Relaxed structures: HfZr2VN4

Biaxial strain was applied to HfZr2VN4 in the (001) plane. Positive strain is tensile. The atoms and the rest of the lattice relaxed, so that the only stress is the imposed one.

HfZr2VN4 (P4mm), -1% biaxial strain in the (001) plane, spin-polarized, relaxed in PBE (VASP):
{"group": "P4mm", "cell": {"a": 3.16, "c": 9.01}, "sites": [["Hf", "1a", 0, 0, 0.4873], ["N", "1a", 0, 0, 0.2528], ["N", "1a", 0, 0, 0.7467], ["N", "1b", 0.5, 0.5, 0.0076], ["N", "1b", 0.5, 0.5, 0.4928], ["V", "1b", 0.5, 0.5, 0.2479], ["Zr", "1a", 0, 0, 0.0132], ["Zr", "1b", 0.5, 0.5, 0.7518]]}

HfZr2VN4 (P4mm), +1% biaxial strain in the (001) plane, spin-polarized, relaxed in PBE (VASP):
{"group": "P4mm", "cell": {"a": 3.224, "c": 8.934}, "sites": [["Hf", "1a", 0, 0, 0.4882], ["N", "1a", 0, 0, 0.2527], ["N", "1a", 0, 0, 0.7468], ["N", "1b", 0.5, 0.5, 0.0078], ["N", "1b", 0.5, 0.5, 0.4926], ["V", "1b", 0.5, 0.5, 0.248], ["Zr", "1a", 0, 0, 0.0121], ["Zr", "1b", 0.5, 0.5, 0.7518]]}

HfZr2VN4 (P4mm), +2% biaxial strain in the (001) plane, spin-polarized, relaxed in PBE (VASP):
{"group": "P4mm", "cell": {"a": 3.256, "c": 8.898}, "sites": [["Hf", "1a", 0, 0, 0.4885], ["N", "1a", 0, 0, 0.2526], ["N", "1a", 0, 0, 0.7468], ["N", "1b", 0.5, 0.5, 0.0079], ["N", "1b", 0.5, 0.5, 0.4925], ["V", "1b", 0.5, 0.5, 0.2481], ["Zr", "1a", 0, 0, 0.0118], ["Zr", "1b", 0.5, 0.5, 0.7518]]}

HfZr2VN4 (P4mm), +2% biaxial strain in the (001) plane, other dimensions held, spin-polarized, relaxed in PBE (VASP):
{"group": "P4mm", "cell": {"a": 3.256, "c": 8.969}, "sites": [["Hf", "1a", 0, 0, 0.4878], ["N", "1a", 0, 0, 0.2528], ["N", "1a", 0, 0, 0.7467], ["N", "1b", 0.5, 0.5, 0.0077], ["N", "1b", 0.5, 0.5, 0.4926], ["V", "1b", 0.5, 0.5, 0.248], ["Zr", "1a", 0, 0, 0.0125], ["Zr", "1b", 0.5, 0.5, 0.7519]]}
